Relaxed structures from a DFT study of interstitial Cr in Si2ON2 (Cmc21)

They can include metastable forms and reference structures, such as a clean host or a free molecule. Learned potentials proposed many of the starting structures, and made any amorphous part.

A periodic cell (CrN32O16Si32, charge +4), relaxed in r2SCAN:
81
Lattice="8.8846 -5.5009 0 -8.8846 -5.5009 0 0 -5.5009 -9.712" pbc="T T T"
O 4.457 -12.593 -9.481
O 0.038 -15.4 -9.426
O 0.002 -9.885 -9.432
O -4.421 -12.615 -9.173
N -2.448 -14.462 -8.988
N 2.54 -14.455 -8.976
N 1.971 -11.711 -8.969
N 6.939 -11.706 -8.97
N 2.491 -8.966 -8.987
N -2.505 -8.95 -8.979
N -6.897 -11.682 -8.944
N -1.94 -11.676 -8.95
Si 1.682 -11.901 -7.296
Si -1.417 -11.776 -7.32
Si -5.981 -9.155 -7.312
Si -2.868 -9.15 -7.313
Si 2.796 -9.101 -7.336
Si 6.126 -9.096 -7.339
Si -1.65 -6.396 -7.299
Si 1.451 -6.28 -7.318
O -4.424 -9.806 -7.129
O 4.461 -8.867 -7.106
Cr 4.454 -6.871 -7.135
O 0.096 -12.206 -7.008
O -0.064 -6.706 -7.019
N -2.492 -13.003 -6.601
N -6.249 -7.629 -6.55
N -2.603 -7.624 -6.551
N 2.522 -7.51 -6.596
N 2.076 -10.376 -6.526
N 6.848 -10.37 -6.527
N -6.974 -10.332 -6.535
N -1.871 -10.325 -6.538
O 4.458 -6.983 -5.115
Si -1.498 -10.154 -4.856
Si 1.648 -10.211 -4.852
Si 2.81 -7.408 -4.853
Si 6.108 -7.402 -4.856
Si -1.611 -4.705 -4.854
Si 1.535 -4.657 -4.853
Si -5.974 -7.468 -4.848
Si -2.874 -7.463 -4.848
O 0.081 -9.85 -4.657
O -0.043 -4.349 -4.655
O -4.425 -7.15 -4.538
N -1.903 -11.679 -4.103
N 1.987 -11.714 -4.112
N -6.396 -8.959 -4.093
N -2.449 -8.955 -4.094
N 2.586 -8.93 -4.136
N 6.336 -8.924 -4.139
N -1.952 -6.207 -4.114
N 1.936 -6.183 -4.101
Si -2.858 -9.119 -2.429
Si 2.898 -9.091 -2.43
Si -7.269 -6.355 -2.44
Si -1.58 -6.35 -2.442
Si 1.547 -6.354 -2.417
Si 7.373 -6.351 -2.418
Si -2.862 -3.584 -2.432
Si 2.898 -3.622 -2.428
O -4.422 -9.48 -2.187
O 4.461 -9.412 -2.174
O -8.833 -6.709 -2.184
O -0.018 -6.705 -2.182
N -1.883 -10.331 -1.687
N 1.959 -10.332 -1.7
N -6.295 -7.574 -1.668
N -2.554 -7.569 -1.67
N 2.508 -7.583 -1.693
N 6.408 -7.577 -1.696
N -1.922 -4.824 -1.703
N 1.926 -4.836 -1.686
Si -2.813 -7.445 -0.002
Si 2.9 -7.437 -0.024
Si -7.283 -4.664 -0.033
Si -1.562 -4.658 -0.035
Si 1.556 -4.721 -0.024
Si 7.366 -4.72 -0.024
Si -2.869 -1.933 -0.026
Si 2.857 -1.949 -0.001

A periodic cell (CrN32O16Si32, charge +4, atomic moments summing to 3.4 μB), relaxed in r2SCAN:
81
Lattice="8.8846 -5.5009 0 -8.8846 -5.5009 0 0 -5.5009 -9.712" pbc="T T T"
Si -2.824 -12.934 -9.708
Si 2.864 -7.433 -9.709
O 0.024 -15.363 -9.462
O 4.459 -12.613 -9.519
O 0.014 -9.858 -9.467
O -4.422 -12.587 -9.165
N -2.469 -14.46 -8.985
N 2.531 -14.457 -8.976
N -6.951 -11.691 -8.971
N -1.894 -11.691 -8.971
N 1.985 -11.701 -8.97
N 6.933 -11.701 -8.969
N -2.495 -8.956 -8.975
N 2.508 -8.958 -8.985
Si 1.693 -11.891 -7.296
Si -1.4 -11.785 -7.332
Si -5.981 -9.152 -7.311
Si -2.869 -9.152 -7.31
Si 2.797 -9.093 -7.331
Si 6.127 -9.094 -7.331
Si -1.657 -6.391 -7.296
Si 1.436 -6.285 -7.333
O -4.425 -9.773 -7.108
O 4.462 -8.885 -7.062
O 0.116 -12.194 -7.006
Cr 4.463 -6.896 -7.05
O -0.08 -6.696 -7.011
N -2.449 -13.006 -6.601
N -6.241 -7.621 -6.552
N -2.609 -7.622 -6.551
N 2.488 -7.503 -6.601
N 2.079 -10.371 -6.524
N 6.843 -10.372 -6.523
N -6.981 -10.331 -6.545
N -1.87 -10.331 -6.544
O 4.461 -7.003 -5.059
Si -1.492 -10.17 -4.864
Si 1.65 -10.211 -4.855
Si -5.976 -7.472 -4.853
Si -2.872 -7.471 -4.852
Si 2.8 -7.416 -4.857
Si 6.121 -7.417 -4.857
Si -1.614 -4.711 -4.854
Si 1.527 -4.668 -4.865
O 0.083 -9.868 -4.648
O -0.047 -4.365 -4.646
O -4.424 -7.199 -4.513
N -1.899 -11.686 -4.104
N 2.006 -11.711 -4.111
N -6.421 -8.956 -4.097
N -2.426 -8.956 -4.096
N 2.576 -8.933 -4.134
N 6.344 -8.934 -4.133
N -1.968 -6.21 -4.111
N 1.934 -6.185 -4.105
Si -2.86 -9.119 -2.436
Si 2.89 -9.083 -2.435
Si -7.251 -6.357 -2.438
Si -1.599 -6.356 -2.437
Si 1.537 -6.345 -2.427
Si 7.383 -6.347 -2.426
Si -2.858 -3.581 -2.435
Si 2.899 -3.617 -2.437
O 0.063 -12.189 -2.19
O -4.423 -9.503 -2.24
O 4.459 -9.359 -2.166
O -0.028 -6.679 -2.185
N -1.901 -10.338 -1.687
N 1.977 -10.333 -1.699
N -6.279 -7.575 -1.673
N -2.568 -7.576 -1.672
N 2.476 -7.584 -1.69
N 6.442 -7.584 -1.689
N -1.946 -4.832 -1.697
N 1.941 -4.837 -1.687
Si 2.892 -7.442 -0.022
Si -7.297 -4.669 -0.034
Si -1.551 -4.668 -0.033
Si 1.571 -4.706 -0.021
Si 7.351 -4.707 -0.02
Si -2.858 -1.94 -0.022

A periodic cell (CrN32O16Si32, charge +2, atomic moments summing to 3.4 μB), relaxed in r2SCAN:
81
Lattice="8.8846 -5.5009 0 -8.8846 -5.5009 0 0 -5.5009 -9.712" pbc="T T T"
O -0.009 -15.172 -9.506
Cr -0.01 -12.665 -9.47
O -0.009 -9.912 -9.464
O -4.501 -12.553 -9.443
O 4.482 -12.553 -9.444
N -2.527 -14.429 -8.963
N 2.508 -14.429 -8.963
N -7.013 -11.676 -8.966
N -1.935 -11.728 -9.023
N 1.917 -11.729 -9.022
N 6.994 -11.675 -8.966
N -2.503 -8.929 -8.959
N 2.484 -8.929 -8.959
O -0.01 -12.279 -7.407
Si -1.645 -11.84 -7.29
Si 1.625 -11.84 -7.29
Si -6.002 -9.1 -7.279
Si -2.863 -9.069 -7.282
Si 2.843 -9.069 -7.281
Si 5.982 -9.099 -7.279
Si -1.569 -6.323 -7.277
Si 1.549 -6.324 -7.277
O -4.43 -9.417 -7.04
O 4.41 -9.418 -7.041
O -0.01 -6.65 -7.004
N -1.915 -10.332 -6.553
N 1.895 -10.332 -6.552
N -2.523 -13.077 -6.532
N 2.502 -13.077 -6.531
N -6.945 -10.319 -6.526
N 6.926 -10.319 -6.526
N -2.496 -7.568 -6.532
N 2.476 -7.568 -6.532
Si -1.58 -10.183 -4.856
Si 1.56 -10.183 -4.856
Si -2.857 -7.423 -4.857
Si 2.837 -7.423 -4.857
Si -1.573 -4.661 -4.854
Si 1.553 -4.661 -4.853
Si -5.994 -7.422 -4.849
Si 5.974 -7.422 -4.848
O -0.01 -9.86 -4.616
O -4.425 -7.073 -4.608
O 4.406 -7.074 -4.608
O -0.01 -4.295 -4.612
N -1.957 -11.693 -4.114
N 1.938 -11.693 -4.114
N -6.368 -8.94 -4.113
N -2.513 -8.945 -4.116
N 2.493 -8.945 -4.116
N 6.349 -8.941 -4.113
N -1.881 -6.202 -4.095
N 1.861 -6.203 -4.095
Si -2.889 -9.103 -2.45
Si 2.869 -9.104 -2.449
Si -7.328 -6.336 -2.442
Si -1.599 -6.334 -2.417
Si 1.579 -6.334 -2.417
Si 7.308 -6.336 -2.442
Si -2.89 -3.573 -2.441
Si 2.87 -3.573 -2.441
O -0.01 -12.163 -2.19
O -4.453 -9.417 -2.165
O 4.433 -9.418 -2.165
O -0.01 -6.705 -1.913
N -1.947 -10.322 -1.684
N 1.926 -10.323 -1.684
N -6.403 -7.573 -1.679
N -2.529 -7.583 -1.681
N 2.508 -7.583 -1.681
N 6.383 -7.573 -1.68
N -1.948 -4.815 -1.692
N 1.928 -4.815 -1.691
Si -2.975 -7.45 -0.031
Si 2.956 -7.451 -0.031
Si -7.32 -4.663 -0.016
Si 7.3 -4.663 -0.017
Si -1.601 -4.636 -0.03
Si 1.582 -4.636 -0.03
Si -2.834 -1.905 -0.007
Si 2.814 -1.905 -0.007

A periodic cell (CrN32O16Si32, atomic moments summing to 3.3 μB), relaxed in r2SCAN:
81
Lattice="8.8846 -5.5009 0 -8.8846 -5.5009 0 0 -5.5009 -9.712" pbc="T T T"
O 0.004 -15.22 -9.511
O -4.471 -12.569 -9.471
O 4.463 -12.557 -9.471
O -0.003 -9.82 -9.511
Cr -0.018 -12.691 -9.31
N -2.516 -14.437 -8.986
N 2.527 -14.449 -8.975
N -6.99 -11.697 -8.98
N -1.894 -11.72 -9.016
N 1.874 -11.735 -8.989
N 6.987 -11.689 -8.988
N 2.514 -8.955 -8.973
N -2.518 -8.945 -8.985
Si -6.001 -9.08 -7.287
Si -2.847 -9.116 -7.299
Si 2.86 -9.112 -7.29
Si 6.019 -9.064 -7.297
Si -1.571 -6.335 -7.3
Si 1.568 -6.341 -7.292
Si -1.284 -11.9 -7.203
Si 1.324 -11.897 -7.186
O -4.429 -9.414 -7.043
O 4.446 -9.388 -7.047
O -0.002 -6.651 -7.034
N -2.44 -13.074 -6.564
N 2.465 -13.084 -6.557
N -1.873 -10.33 -6.583
N 1.909 -10.337 -6.567
N 6.935 -10.327 -6.555
N -2.492 -7.583 -6.566
N 2.486 -7.587 -6.555
N -6.928 -10.335 -6.546
O 0.02 -12.045 -6.117
Si -1.533 -10.185 -4.896
Si 1.552 -10.188 -4.884
Si -6.021 -7.425 -4.888
Si -2.864 -7.441 -4.893
Si 2.872 -7.44 -4.885
Si 6.031 -7.415 -4.901
Si -1.572 -4.674 -4.882
Si 1.574 -4.679 -4.874
O -4.438 -7.118 -4.658
O 4.447 -7.107 -4.672
O 0.001 -4.366 -4.628
O 0.009 -9.792 -4.542
N -1.979 -11.665 -4.111
N 1.993 -11.671 -4.101
N -6.392 -8.938 -4.118
N -2.494 -8.946 -4.14
N 2.508 -8.946 -4.128
N 6.391 -8.931 -4.129
N -1.93 -6.197 -4.127
N 1.934 -6.201 -4.115
Si -2.874 -9.092 -2.473
Si 2.876 -9.096 -2.46
Si -7.306 -6.333 -2.454
Si -1.59 -6.333 -2.453
Si 7.31 -6.325 -2.461
Si -2.867 -3.571 -2.461
Si 2.868 -3.583 -2.45
Si 1.586 -6.341 -2.443
O 0.001 -12.146 -2.215
O -4.445 -9.416 -2.209
O 4.449 -9.407 -2.201
O -0.004 -6.68 -2.09
N -1.943 -10.318 -1.695
N 1.953 -10.329 -1.686
N -6.4 -7.583 -1.684
N -2.52 -7.576 -1.701
N 2.505 -7.586 -1.683
N 6.393 -7.569 -1.693
N -1.942 -4.817 -1.709
N 1.95 -4.833 -1.69
Si -2.914 -7.422 -0.023
Si 2.907 -7.431 -0.008
Si -7.298 -4.676 -0.021
Si -1.585 -4.663 -0.032
Si 1.576 -4.67 -0.017
Si 7.303 -4.669 -0.029
Si -2.853 -1.922 -0.021
Si 2.846 -1.932 -0.014

A periodic cell (CrN32O16Si32, charge -2, atomic moments summing to 1.7 μB), relaxed in r2SCAN:
81
Lattice="8.8846 -5.5009 0 -8.8846 -5.5009 0 0 -5.5009 -9.712" pbc="T T T"
Si -2.888 -13 -9.678
Si 2.893 -13 -9.678
Si -7.305 -10.223 -9.704
Si 7.31 -10.222 -9.704
Si -2.846 -7.473 -9.707
Si 2.85 -7.474 -9.707
O 0.003 -15.345 -9.447
O -4.464 -12.655 -9.447
O 4.468 -12.654 -9.444
Cr 0.001 -11.665 -9.373
N -6.966 -11.732 -8.957
N 6.971 -11.732 -8.957
N -6.291 -9.064 -8.97
N 6.297 -9.064 -8.969
N -2.423 -8.963 -8.976
N 2.429 -8.964 -8.975
N -1.915 -11.928 -8.877
N 1.918 -11.929 -8.878
Si 1.54 -11.896 -7.251
Si -5.959 -9.127 -7.282
Si -2.802 -9.145 -7.326
Si 2.807 -9.145 -7.325
Si 5.965 -9.126 -7.282
Si -1.573 -6.363 -7.281
Si 1.578 -6.363 -7.281
Si -1.536 -11.896 -7.249
O -4.383 -9.442 -7.045
O 4.389 -9.44 -7.045
O 0.002 -6.634 -7.005
O 0.002 -12.335 -6.772
N -6.896 -10.366 -6.518
N -1.937 -10.379 -6.507
N 1.943 -10.381 -6.507
N 6.9 -10.366 -6.518
N -6.341 -7.627 -6.513
N -2.454 -7.628 -6.526
N 2.458 -7.628 -6.526
N 6.346 -7.627 -6.512
Si -1.574 -10.228 -4.853
Si 1.58 -10.229 -4.853
Si -5.966 -7.46 -4.865
Si -2.817 -7.46 -4.854
Si 2.822 -7.461 -4.854
Si 5.971 -7.46 -4.864
Si -1.579 -4.693 -4.848
Si 1.584 -4.694 -4.848
O 0.003 -9.943 -4.584
O -4.391 -7.137 -4.608
O 4.396 -7.137 -4.608
O 0.003 -4.346 -4.649
N -2.007 -11.714 -4.097
N 2.011 -11.715 -4.097
N -6.348 -8.96 -4.116
N -2.448 -8.959 -4.089
N 2.454 -8.96 -4.09
N 6.354 -8.96 -4.115
N -1.912 -6.211 -4.085
N 1.917 -6.212 -4.085
Si -2.831 -9.089 -2.421
Si 2.836 -9.09 -2.421
Si -7.296 -6.358 -2.44
Si 7.3 -6.357 -2.44
Si -1.583 -6.301 -2.375
Si 1.588 -6.301 -2.375
Si -2.899 -3.591 -2.439
Si 2.904 -3.592 -2.44
O 0.002 -12.13 -2.31
O -4.405 -9.417 -2.208
O 4.409 -9.419 -2.207
O 0.003 -6.681 -2.128
N -1.919 -10.344 -1.672
N 1.923 -10.345 -1.672
N -6.346 -7.572 -1.69
N -2.493 -7.588 -1.653
N 2.498 -7.588 -1.654
N 6.349 -7.571 -1.69
N -1.952 -4.778 -1.718
N 1.958 -4.779 -1.717
O 0.003 -3.123 -0.495
Si -1.142 -4.335 -0.159
Si 1.147 -4.337 -0.158

A periodic cell (CrN32O16Si32, charge -2, atomic moments summing to 3 μB), relaxed in r2SCAN:
81
Lattice="8.8846 -5.5009 0 -8.8846 -5.5009 0 0 -5.5009 -9.712" pbc="T T T"
Si -2.877 -13 -9.661
Si 2.881 -13 -9.661
Si -7.307 -10.225 -9.7
Si 7.312 -10.224 -9.7
Si -2.86 -7.454 -9.711
O -4.457 -12.654 -9.463
O 4.461 -12.653 -9.458
Cr 0 -11.677 -9.479
O 0.003 -15.393 -9.435
N -6.955 -11.732 -8.953
N 6.96 -11.73 -8.953
N -6.295 -9.07 -8.965
N 6.3 -9.07 -8.964
N -2.43 -8.939 -8.977
N 2.435 -8.94 -8.977
N -1.966 -11.918 -8.834
N 1.968 -11.919 -8.836
Si -2.801 -9.155 -7.329
Si 2.805 -9.155 -7.328
Si -5.956 -9.143 -7.281
Si 5.961 -9.143 -7.28
Si -1.575 -6.37 -7.282
Si 1.58 -6.371 -7.283
Si -1.563 -11.932 -7.234
Si 1.567 -11.933 -7.234
O -4.379 -9.46 -7.05
O 4.384 -9.46 -7.05
O 0.002 -6.642 -7.012
O 0.002 -12.273 -6.776
N -6.893 -10.378 -6.513
N -1.92 -10.383 -6.515
N 1.925 -10.384 -6.515
N 6.898 -10.378 -6.512
N -6.336 -7.655 -6.491
N 6.341 -7.655 -6.49
N -2.453 -7.637 -6.525
N 2.457 -7.638 -6.525
Si -1.571 -10.232 -4.855
Si 1.577 -10.232 -4.855
Si -5.955 -7.467 -4.852
Si -2.81 -7.466 -4.853
Si 2.816 -7.467 -4.853
Si 5.961 -7.467 -4.851
Si -1.579 -4.695 -4.846
Si 1.584 -4.695 -4.846
O 0.003 -4.339 -4.651
O 0.003 -9.947 -4.569
O -4.383 -7.138 -4.599
O 4.388 -7.138 -4.599
N -2.015 -11.715 -4.1
N 2.02 -11.716 -4.1
N -6.339 -8.968 -4.113
N -2.445 -8.963 -4.087
N 2.451 -8.963 -4.087
N 6.345 -8.968 -4.112
N -1.904 -6.216 -4.084
N 1.909 -6.217 -4.084
Si -2.822 -9.087 -2.416
Si 2.828 -9.089 -2.415
Si -7.296 -6.355 -2.445
Si 7.3 -6.354 -2.444
Si -1.592 -6.298 -2.374
Si 1.598 -6.298 -2.375
Si -2.913 -3.585 -2.442
Si 2.918 -3.585 -2.443
O 0.002 -12.124 -2.336
O -4.396 -9.416 -2.202
O 4.401 -9.418 -2.201
O 0.003 -6.642 -2.107
N -1.915 -10.345 -1.669
N 1.92 -10.346 -1.669
N -6.345 -7.568 -1.694
N 6.348 -7.567 -1.693
N -1.956 -4.767 -1.73
N 1.963 -4.769 -1.73
N -2.486 -7.586 -1.647
N 2.491 -7.586 -1.647
O 0.004 -3.087 -0.547
Si -1.173 -4.271 -0.19
Si 1.179 -4.274 -0.191
Si 2.864 -1.955 0.001

A periodic cell (CrN32O16Si32, charge -4), relaxed in r2SCAN:
81
Lattice="8.8846 -5.5009 0 -8.8846 -5.5009 0 0 -5.5009 -9.712" pbc="T T T"
Si -7.309 -10.143 -9.687
Si 7.293 -10.145 -9.687
O -4.489 -12.566 -9.517
O 4.475 -12.571 -9.519
O -0.007 -9.94 -9.524
O -0.008 -15.211 -9.433
N -2.562 -14.403 -8.983
N 2.544 -14.4 -8.982
N -7.002 -11.653 -8.991
N -1.994 -11.663 -8.964
N 1.982 -11.661 -8.963
N 6.986 -11.654 -8.992
N -2.454 -8.894 -8.979
N 2.441 -8.893 -8.98
O -0.008 -7.55 -7.593
Si -1.595 -11.82 -7.303
Si 1.582 -11.818 -7.303
Si -5.954 -9.085 -7.282
Si 5.939 -9.086 -7.283
Si -2.765 -8.978 -7.291
Si 2.75 -8.977 -7.29
Si -1.215 -6.351 -7.272
Si 1.199 -6.35 -7.272
O -0.007 -12.188 -7.116
O -4.343 -9.265 -7.092
O 4.328 -9.262 -7.086
Cr -0.008 -4.497 -6.768
N -2.522 -13.038 -6.557
N 2.511 -13.035 -6.558
N -1.907 -10.296 -6.551
N 1.892 -10.295 -6.551
N -6.729 -10.335 -6.535
N 6.711 -10.339 -6.535
N -2.395 -7.515 -6.521
N 2.38 -7.512 -6.522
Si -1.586 -10.142 -4.871
Si 1.572 -10.141 -4.871
Si -6.045 -7.454 -4.871
Si 6.031 -7.455 -4.871
Si -2.852 -7.353 -4.896
Si 2.837 -7.351 -4.897
Si -1.234 -4.68 -4.892
Si 1.22 -4.679 -4.892
O -0.007 -9.852 -4.591
O -4.459 -7.137 -4.644
O 4.445 -7.136 -4.646
N -1.979 -11.647 -4.118
N 1.965 -11.646 -4.119
N -6.508 -8.908 -4.12
N -2.495 -8.899 -4.125
N 2.481 -8.897 -4.125
N 6.493 -8.911 -4.12
N -1.963 -6.154 -4.102
N 1.949 -6.155 -4.103
O -0.005 -4.577 -3.617
Si -2.881 -9.021 -2.456
Si 2.865 -9.02 -2.456
Si -1.534 -6.27 -2.472
Si 1.516 -6.266 -2.473
Si -2.83 -3.554 -2.489
Si 2.815 -3.553 -2.489
Si -7.307 -6.281 -2.445
Si 7.293 -6.283 -2.444
O -4.466 -9.337 -2.253
O 4.45 -9.336 -2.253
O -0.007 -12.071 -2.227
O -0.009 -6.73 -2.066
N -1.959 -10.269 -1.683
N 1.942 -10.267 -1.683
N -6.418 -7.542 -1.694
N -2.509 -7.522 -1.694
N 2.491 -7.52 -1.695
N 6.404 -7.544 -1.694
N -2.009 -4.814 -1.655
N 1.993 -4.812 -1.656
Si -2.913 -7.399 -0.031
Si 2.897 -7.398 -0.033
Si -1.596 -4.663 -0.018
Si 1.582 -4.662 -0.018
Si -2.812 -1.873 -0.005
Si 2.798 -1.871 -0.005

A periodic cell (CrN32O16Si32, charge -4, atomic moments summing to 1.5 μB), relaxed in r2SCAN:
81
Lattice="8.8846 -5.5009 0 -8.8846 -5.5009 0 0 -5.5009 -9.712" pbc="T T T"
Si -2.793 -7.512 -9.707
Si 2.797 -7.513 -9.706
O 0.003 -15.379 -9.545
O -4.507 -12.697 -9.497
O 4.511 -12.697 -9.496
N -2.506 -14.438 -8.984
N 2.513 -14.44 -8.983
Cr 0.001 -12.077 -9.036
N -6.945 -11.696 -8.968
N 6.949 -11.695 -8.969
N -2.06 -11.625 -9.013
N 2.066 -11.627 -9.005
N -2.387 -8.987 -8.966
N 2.391 -8.987 -8.964
Si -2.817 -9.173 -7.332
Si 2.823 -9.172 -7.33
Si -6.016 -9.047 -7.301
Si 6.022 -9.044 -7.302
Si -1.585 -6.354 -7.299
Si 1.588 -6.354 -7.298
Si -1.195 -11.906 -7.201
Si 1.211 -11.903 -7.21
O -4.431 -9.387 -7.091
O 4.437 -9.381 -7.092
O 0.001 -6.628 -7.04
N 6.904 -10.347 -6.55
N -2.475 -7.619 -6.557
N 2.477 -7.619 -6.555
N -2.438 -13.087 -6.525
N 2.446 -13.089 -6.526
N -1.929 -10.365 -6.518
N 1.938 -10.368 -6.517
N -6.9 -10.348 -6.549
O 0.005 -11.955 -5.898
Si -1.515 -10.238 -4.881
Si 1.522 -10.239 -4.88
Si -2.859 -7.486 -4.889
Si 2.863 -7.486 -4.888
Si -6.031 -7.443 -4.889
Si 6.037 -7.442 -4.889
Si -1.585 -4.705 -4.881
Si 1.589 -4.706 -4.88
O -4.436 -7.167 -4.652
O 4.44 -7.167 -4.652
O 0.002 -4.42 -4.666
O 0.004 -9.767 -4.458
N -2.024 -11.683 -4.063
N 2.029 -11.684 -4.063
N -6.407 -8.953 -4.116
N -2.492 -8.978 -4.117
N 2.497 -8.978 -4.115
N 6.411 -8.952 -4.116
N -1.961 -6.22 -4.135
N 1.965 -6.221 -4.133
Si -2.899 -9.097 -2.454
Si 2.903 -9.098 -2.452
Si -1.57 -6.361 -2.445
Si 1.572 -6.36 -2.443
Si -7.288 -6.336 -2.43
Si 7.294 -6.335 -2.43
Si -2.805 -3.622 -2.431
Si 2.809 -3.624 -2.431
O 0.001 -6.828 -2.307
O 0.003 -12.068 -2.245
O -4.479 -9.426 -2.225
O 4.483 -9.423 -2.223
N -1.99 -10.336 -1.669
N 1.995 -10.338 -1.668
N -6.42 -7.605 -1.681
N -2.535 -7.59 -1.703
N 2.535 -7.591 -1.7
N 6.425 -7.604 -1.682
N -1.866 -4.846 -1.74
N 1.87 -4.847 -1.736
O 0.001 -3.437 -0.314
Si -2.897 -7.379 -0.003
Si 2.901 -7.381 -0.001
Si -7.287 -4.678 -0.007
Si 7.292 -4.676 -0.009
Si -1.195 -4.646 -0.045
Si 1.196 -4.646 -0.042

A periodic cell (CrN32O16Si32, charge -4, atomic moments summing to 2.8 μB), relaxed in r2SCAN:
81
Lattice="8.8846 -5.5009 0 -8.8846 -5.5009 0 0 -5.5009 -9.712" pbc="T T T"
Si -2.842 -12.912 -9.701
Si 2.846 -12.913 -9.701
Si -7.29 -10.206 -9.709
Si 7.294 -10.205 -9.709
Si -2.838 -7.516 -9.702
Si 2.844 -7.516 -9.702
O 0.003 -15.523 -9.473
O -4.457 -12.704 -9.486
O 4.462 -12.709 -9.482
Cr 0.002 -12.124 -9.214
N -2.497 -14.465 -8.972
N 2.501 -14.465 -8.972
N -6.894 -11.712 -8.959
N 6.899 -11.711 -8.959
N -2.407 -8.996 -8.961
N 2.415 -8.996 -8.961
N -1.975 -11.675 -8.945
N 1.981 -11.674 -8.945
Si -2.829 -9.158 -7.318
Si 2.834 -9.158 -7.317
Si -6.035 -9.05 -7.293
Si 6.04 -9.049 -7.293
Si -1.588 -6.359 -7.3
Si 1.592 -6.36 -7.3
Si -1.184 -11.854 -7.21
Si 1.189 -11.853 -7.21
O -4.443 -9.361 -7.07
O 4.448 -9.358 -7.068
O 0.002 -6.641 -7.069
N -2.377 -13.091 -6.537
N 2.383 -13.091 -6.538
N -6.906 -10.354 -6.544
N -1.937 -10.352 -6.507
N 1.943 -10.354 -6.506
N 6.91 -10.354 -6.544
N -2.475 -7.616 -6.545
N 2.478 -7.616 -6.544
O 0.003 -11.96 -5.922
Si -1.527 -10.21 -4.865
Si 1.532 -10.21 -4.865
Si -2.891 -7.47 -4.885
Si 2.896 -7.471 -4.884
Si -6.076 -7.44 -4.899
Si 6.081 -7.439 -4.898
Si -1.593 -4.718 -4.872
Si 1.598 -4.718 -4.871
O -4.478 -7.186 -4.698
O 4.483 -7.185 -4.699
O 0.003 -4.479 -4.66
O 0.003 -9.757 -4.476
N -2.008 -11.67 -4.06
N 2.013 -11.671 -4.06
N -2.498 -8.959 -4.107
N 2.504 -8.959 -4.106
N -6.439 -8.937 -4.108
N 6.444 -8.937 -4.107
N -2.06 -6.186 -4.116
N 2.064 -6.187 -4.115
O 0.001 -6.803 -2.626
Si -2.892 -9.089 -2.442
Si 2.896 -9.089 -2.44
Si -1.558 -6.355 -2.443
Si 1.56 -6.355 -2.442
Si -7.29 -6.337 -2.422
Si 7.294 -6.336 -2.422
Si -2.81 -3.62 -2.43
Si 2.815 -3.62 -2.43
O 0.002 -12.083 -2.237
O -4.473 -9.427 -2.23
O 4.477 -9.424 -2.227
N -1.978 -10.332 -1.663
N 1.983 -10.334 -1.663
N -6.397 -7.597 -1.675
N -2.526 -7.583 -1.694
N 2.528 -7.583 -1.693
N 6.402 -7.596 -1.675
N -1.882 -4.845 -1.712
N 1.886 -4.845 -1.712
O 0.004 -3.386 -0.356
Si -1.173 -4.6 -0.045
Si 1.179 -4.599 -0.045

A periodic cell (CrN32O16Si32, charge -3, atomic moments summing to 1 μB), relaxed in r2SCAN:
81
Lattice="8.8846 -5.5009 0 -8.8846 -5.5009 0 0 -5.5009 -9.712" pbc="T T T"
Si -2.786 -7.506 -9.708
Si 2.793 -7.501 -9.709
O -0.001 -15.298 -9.528
O -4.513 -12.672 -9.484
O 4.518 -12.684 -9.479
Cr 0.005 -12.146 -9.157
N -2.508 -14.439 -8.979
N 2.504 -14.434 -8.979
N -6.972 -11.695 -8.974
N -2.04 -11.651 -8.989
N 6.974 -11.697 -8.973
N 2.049 -11.645 -8.992
N -2.4 -8.99 -8.963
N 2.412 -8.987 -8.964
Si -1.225 -11.89 -7.253
Si 1.229 -11.888 -7.253
Si -2.824 -9.159 -7.324
Si 2.829 -9.156 -7.323
Si -6.014 -9.054 -7.298
Si 6.017 -9.055 -7.297
Si -1.579 -6.354 -7.295
Si 1.581 -6.351 -7.296
O -4.432 -9.393 -7.083
O 4.435 -9.39 -7.074
O 0.001 -6.634 -7.023
N -2.479 -7.612 -6.555
N 2.482 -7.608 -6.556
N -2.426 -13.09 -6.544
N 2.434 -13.087 -6.545
N -1.912 -10.357 -6.536
N 1.914 -10.355 -6.538
N -6.905 -10.347 -6.545
N 6.908 -10.349 -6.545
O 0.002 -12.021 -6.017
Si -1.53 -10.227 -4.885
Si 1.536 -10.224 -4.885
Si -2.865 -7.478 -4.887
Si 2.871 -7.476 -4.888
Si -6.041 -7.442 -4.899
Si 6.047 -7.443 -4.899
Si -1.581 -4.707 -4.875
Si 1.585 -4.705 -4.875
O -4.444 -7.158 -4.664
O 4.449 -7.156 -4.668
O 0.002 -4.416 -4.656
O 0.003 -9.798 -4.49
N -2.007 -11.685 -4.077
N 2.013 -11.683 -4.077
N -6.408 -8.951 -4.115
N -2.497 -8.975 -4.118
N 2.503 -8.973 -4.118
N 6.411 -8.954 -4.115
N -1.944 -6.227 -4.121
N 1.95 -6.226 -4.123
Si -2.901 -9.1 -2.454
Si 2.906 -9.099 -2.452
Si -1.576 -6.361 -2.429
Si 1.582 -6.359 -2.431
Si -7.293 -6.333 -2.438
Si 7.297 -6.336 -2.437
Si -2.809 -3.62 -2.428
Si 2.813 -3.617 -2.429
O 0.002 -12.077 -2.231
O -4.479 -9.428 -2.221
O 4.482 -9.432 -2.218
O 0.003 -6.795 -2.171
N -1.983 -10.335 -1.673
N 1.983 -10.332 -1.673
N -6.42 -7.599 -1.682
N -2.541 -7.591 -1.694
N 2.549 -7.588 -1.695
N 6.425 -7.602 -1.682
N -1.876 -4.849 -1.716
N 1.882 -4.848 -1.718
O 0.005 -3.5 -0.255
Si -2.914 -7.392 0.001
Si 2.919 -7.391 0
Si -7.296 -4.671 -0.012
Si 7.295 -4.674 -0.012
Si -1.232 -4.65 -0.026
Si 1.244 -4.648 -0.027
